Orthorhombic Mg3HfZr2Ni3 from first principles

This crystal was built from MgZrPd (P-62m) by replacing Pd by Ni, then replacing 33.3% of the Zr by Hf in an ordered pattern.

How was it computed?
The geometry is from r2SCAN (our DFT code, 500 eV cutoff) under symmetry constraints. Single-point runs followed with LDA (GPAW). Values from the hybrid HSE06 (our DFT code) and the machine-learned potential SevenNet-0 follow a separate relaxation.

Computing times, on virtual CPUs of a shared AMD EPYC server
Method | k-points | One run
r2SCAN (our DFT code) | 6×6×10 | 2.1 min on 1 CPU
r2SCAN (GPAW) | 6×6×10 | not given
LDA (GPAW) | 6×6×10 | not given
MVS (VASP) | 6×6×10 | not given
r2SCAN+rVV10 (our DFT code) | 6×6×10 | 1.8 min on 1 CPU
HSE06 (our DFT code) | 6×6×10 | 98 s on 8 CPUs
SevenNet-0 | n/a | under 1 s on 1 CPU
One run is the wall time to compute the 9-atom cell from scratch, at fixed geometry with those k-points, plus any analysis of its bands, orbitals and charges, which differs between methods.

The properties listed below are for a state with no moment on Ni. HSE06 tends to make a metal's bands too wide and its moments too large, so a GGA is often nearer to measurement. The density of states is a broadened average over interpolated bands, and can be 20% or more from the value at the Fermi level itself.

What does the calculation predict?
Formation energy (eV/atom): r2SCAN gives −0.178, HSE06 gives −0.165, SevenNet-0 gives −0.224
Volume per atom (Å³): r2SCAN gives 17.09, HSE06 gives 17.10, SevenNet-0 gives 17.41
Bulk modulus (GPa): SevenNet-0 gives 98
Density of states within 0.4 eV of E_F (states/eV per atom): r2SCAN gives 0.79, HSE06 gives 0.65, LDA gives 0.87

It has no band gap in r2SCAN. It has none in HSE06 either.

What is known of its stability?
At 0 K, SevenNet-0 finds a vibration that is very soft or unstable.

Where are the atoms?
The crystal is orthorhombic, Amm2 (No. 38), with a = 3.509 Å, b = 12.270 Å, c = 7.145 Å. Its sites are Mg 2a (0, 0, 0.250), 4d (0, 0.3755, 0.375); Hf 2b (1/2, 0, 0.587); Zr 4e (1/2, 0.2080, 0.206); Ni 2b (1/2, 0, 0.998), 4d (0, 0.3350, 0.001).